Relaxed structures: WMoC2

In WMoC2, every W atom was replaced by Ti, Cr or Ta. Each began in the structure of WMoC2, and the atoms and the lattice relaxed within its symmetry.

TiMoC2 (Pmm2), relaxed in PBEsol (VASP):
{"group": "Pmm2", "cell": {"a": 2.768, "b": 2.933, "c": 5.097}, "sites": [["C", "1a", 0, 0, 0.99], ["C", "1b", 0, 0.5, 0.5096], ["Mo", "1d", 0.5, 0.5, 0.8284], ["Ti", "1c", 0.5, 0, 0.3387]]}

TaMoC2 (Pmm2), held on the lattice of WMoC2, relaxed in PBEsol (VASP):
{"group": "Pmm2", "cell": {"a": 2.819, "b": 2.898, "c": 5.017}, "sites": [["C", "1a", 0, 0, 0.9928], ["C", "1b", 0, 0.5, 0.5082], ["Mo", "1d", 0.5, 0.5, 0.832], ["Ta", "1c", 0.5, 0, 0.3337]]}
